Crystal record: SrHfZn4Sb4 (P2/m)

This crystal was derived from SrZrZn4Sb4 (P2/m; itself made from EuCd2Sb2 by substitution) by replacing Zr by Hf.

How was it computed?
The geometry is from PBEsol (VASP, 450 eV cutoff) under symmetry constraints. Values from the machine-learned potential MACE-MPA-0 follow a separate relaxation.

Computing times, on virtual CPUs of a shared server
Method | k-points | One run
PBEsol (VASP) | 4×7×4 | 4.1 min on 1 CPU
MACE-MPA-0 | n/a | under 1 s on 1 CPU
One run is the wall time to compute the 10-atom cell from scratch, at fixed geometry with those k-points, plus any analysis of its bands, orbitals and charges, which differs between methods.

An atom moved by 1.3 Å as the cell relaxed, so its bonds may not be those that it was built with. The density of states is a broadened average over interpolated bands, and can be 20% or more from the value at the Fermi level itself.

Where are the atoms?
The crystal is monoclinic (P2/m). Its primitive cell in JSON:
{"lattice_angstrom": [[6.7728, 0.0, 0.1452], [0.0, 4.7723, 0.0], [0.063, 0.0, 7.1486]], "species": ["Zn", "Zn", "Zn", "Zn", "Sr", "Hf", "Sb", "Sb", "Sb", "Sb"], "fractional": [[0.472, 0.0, 0.1773], [0.7062, 0.5, 0.2059], [0.2938, 0.5, 0.7941], [0.528, 0.0, 0.8227], [0.0, 0.0, 0.0], [0.0, 0.5, 0.5], [0.7572, 0.0, 0.4248], [0.284, 0.5, 0.1806], [0.716, 0.5, 0.8194], [0.2428, 0.0, 0.5752]]}

What does the calculation predict?
Method | Formation energy (eV/atom) | Volume per atom (Å³) | Bulk modulus (GPa) | Density of states at E_F (states/eV per atom)
PBEsol | −0.213 | 23.10 | n/a | 0.39
MACE-MPA-0 | −0.235 | 24.50 | 46 | n/a

It has no band gap in PBEsol, and the states at the Fermi level are mainly Hf d and Sb p.

What is known of its stability?
At 0 K, MACE-MPA-0 finds a vibration that is very soft or unstable.